Relaxed structures: Cu2Al2Se3Te

The amount of Ag in Cu2Al2Se3Te was varied, by putting it in place of one Cu atom in cells of 32 and 16 atoms. In each cell the atoms and the lattice relaxed.

Cu2Al2Se3Te (C2), relaxed in HSE06:
{"group": "C2", "cell": {"a": 12.594, "b": 5.738, "c": 5.759, "beta": 116.43}, "sites": [["Al", "4c", 0.1293, 0.5232, 0.3903], ["Cu", "4c", 0.1309, 0.9992, 0.8681], ["Se", "2b", 0, 0.7592, 0.5], ["Se", "4c", 0.2499, 0.2647, 0.7413], ["Te", "2a", 0, 0.2594, 0]]}

Ag substituting for Cu in Cu2Al2Se3Te (C2), 12.5% Ag, relaxed in HSE06:
32
Lattice="2.5802 5.7779 -5.2035 -2.5693 5.7712 5.2015 12.6173 0.0122 -0.0405" pbc="T T T"
Cu 13.192 5.814 -4.62
Se 5.05 4.428 -3.863
Al 9.552 5.92 -3.177
Se 13.841 4.326 -2.778
Se 7.638 7.265 -2.619
Al 11.97 2.999 -2.078
Al 5.716 5.919 -2.063
Al 11.987 8.829 -2.075
Se 3.809 1.533 -1.365
Se 10.141 4.415 -1.37
Se 3.951 7.397 -1.365
Cu 8.298 2.896 -0.712
Ag 2.028 5.746 -0.708
Cu 8.302 8.664 -0.712
Te 0.01 1.513 0.005
Te 6.301 4.395 -0.039
Te 12.525 7.328 -0.033
Te 6.343 10.185 0.016
Cu 4.36 2.847 0.664
Cu 10.596 5.757 0.669
Cu 4.346 8.709 0.72
Se 8.806 1.553 1.321
Se 8.765 7.29 1.314
Se 2.553 4.35 1.453
Al 0.639 3.027 2.034
Al 6.905 5.91 1.986
Al 0.623 8.789 2.01
Se -1.28 4.378 2.61
Se 5.011 7.274 2.592
Al 3.116 5.913 3.203
Se 7.534 4.431 3.792
Cu -0.585 5.77 4.511

Ag substituting for Cu in Cu2Al2Se3Te (C2), 12.5% Ag, relaxed in PBEsol:
32
Lattice="2.5437 5.7071 -5.1095 -2.5319 5.6991 5.1064 12.5745 0.0131 0.0287" pbc="T T T"
Cu 13.113 5.746 -4.49
Se 5.039 4.37 -3.831
Al 9.51 5.855 -3.068
Se 13.771 4.321 -2.677
Se 7.603 7.226 -2.534
Al 11.917 2.963 -1.982
Al 5.687 5.852 -2.007
Al 11.938 8.73 -1.982
Se 3.76 1.51 -1.27
Se 3.914 7.313 -1.269
Se 10.071 4.354 -1.237
Cu 8.272 2.858 -0.657
Ag 2.025 5.668 -0.696
Cu 8.278 8.555 -0.655
Te 0.012 1.445 0.007
Te 6.278 4.292 -0.009
Te 12.479 7.191 0.036
Te 6.327 10.016 0.055
Cu 4.348 2.799 0.68
Cu 10.553 5.683 0.721
Cu 4.334 8.605 0.736
Se 8.812 1.535 1.293
Se 8.766 7.194 1.288
Se 2.586 4.282 1.402
Al 0.647 2.996 2.01
Al 6.887 5.841 1.991
Al 0.631 8.685 1.984
Se -1.26 4.379 2.563
Se 5.007 7.238 2.581
Al 3.123 5.844 3.171
Se 7.498 4.371 3.82
Cu -0.55 5.695 4.437

Ag substituting for Cu in Cu2Al2Se3Te (C2), 12.5% Ag, relaxed in r2SCAN:
32
Lattice="2.5657 5.7471 -5.1596 -2.5514 5.7384 5.1571 12.6153 0.0158 -0.0019" pbc="T T T"
Cu 13.173 5.792 -4.558
Se 5.05 4.403 -3.846
Al 9.547 5.896 -3.119
Se 13.822 4.319 -2.737
Se 7.634 7.251 -2.576
Al 11.959 2.984 -2.031
Al 5.713 5.893 -2.037
Al 11.982 8.79 -2.027
Se 3.79 1.525 -1.318
Se 10.123 4.389 -1.302
Se 3.948 7.365 -1.32
Cu 8.296 2.884 -0.682
Ag 2.04 5.701 -0.707
Cu 8.303 8.62 -0.679
Te 0.011 1.482 0.007
Te 6.299 4.348 -0.023
Te 12.524 7.267 0.003
Te 6.348 10.111 0.041
Cu 4.363 2.829 0.673
Cu 10.595 5.729 0.697
Cu 4.351 8.668 0.731
Se 8.822 1.548 1.313
Se 8.778 7.246 1.306
Se 2.574 4.317 1.443
Al 0.646 3.016 2.027
Al 6.907 5.881 1.993
Al 0.629 8.741 1.996
Se -1.271 4.379 2.589
Se 5.018 7.259 2.59
Al 3.126 5.885 3.194
Se 7.53 4.406 3.809
Cu -0.567 5.739 4.479

Ag substituting for Cu in Cu2Al2Se3Te (C2), 25% Ag, relaxed in HSE06:
16
Lattice="6.316 -2.893 -0.0318 3.7362 2.9094 5.207 -2.6023 -5.8196 5.2468" pbc="T T T"
Cu 4.317 -2.827 0.672
Se 2.458 -1.349 1.352
Al 0.604 -2.777 2.026
Se 4.953 -4.369 2.476
Al 3.081 -5.693 3.201
Al 3.119 0.154 3.154
Se 1.218 -4.278 3.85
Se 7.667 -1.263 3.816
Ag 5.754 -2.923 4.508
Te 3.731 -7.177 5.24
Te 3.634 -1.341 5.216
Cu 1.742 -2.974 5.903
Se 6.254 -4.348 6.665
Al 4.355 -5.67 7.263
Se 2.445 -4.321 7.839
Cu 3.113 -2.905 9.75

Ag substituting for Cu in Cu2Al2Se3Te (C2), 25% Ag, relaxed in PBEsol:
16
Lattice="6.2994 -2.8539 0.009 3.76 2.8706 5.1468 -2.5645 -5.7461 5.1494" pbc="T T T"
Cu 4.303 -2.781 0.684
Se 2.485 -1.333 1.289
Al 0.611 -2.736 2.001
Se 4.946 -4.263 2.455
Al 3.134 0.157 3.119
Al 3.089 -5.617 3.173
Se 1.206 -4.227 3.855
Se 7.652 -1.242 3.854
Ag 5.773 -2.891 4.466
Te 3.755 -7.131 5.186
Te 3.651 -1.374 5.158
Cu 1.769 -2.95 5.826
Se 6.311 -4.306 6.555
Al 4.389 -5.591 7.181
Se 2.49 -4.212 7.736
Cu 3.175 -2.871 9.617

Ag substituting for Cu in Cu2Al2Se3Te (C2), 25% Ag, relaxed in r2SCAN:
16
Lattice="6.3148 -2.8737 -0.011 3.7546 2.8946 5.184 -2.5895 -5.7911 5.2059" pbc="T T T"
Cu 4.315 -2.799 0.678
Se 2.471 -1.342 1.326
Al 0.605 -2.761 2.014
Se 4.947 -4.329 2.46
Al 3.132 0.16 3.139
Al 3.084 -5.661 3.193
Se 7.676 -1.245 3.837
Se 1.211 -4.256 3.856
Ag 5.78 -2.918 4.491
Te 3.744 -7.158 5.225
Te 3.647 -1.357 5.191
Cu 1.759 -2.961 5.871
Se 6.287 -4.335 6.633
Al 4.375 -5.634 7.237
Se 2.469 -4.272 7.799
Cu 3.145 -2.888 9.7
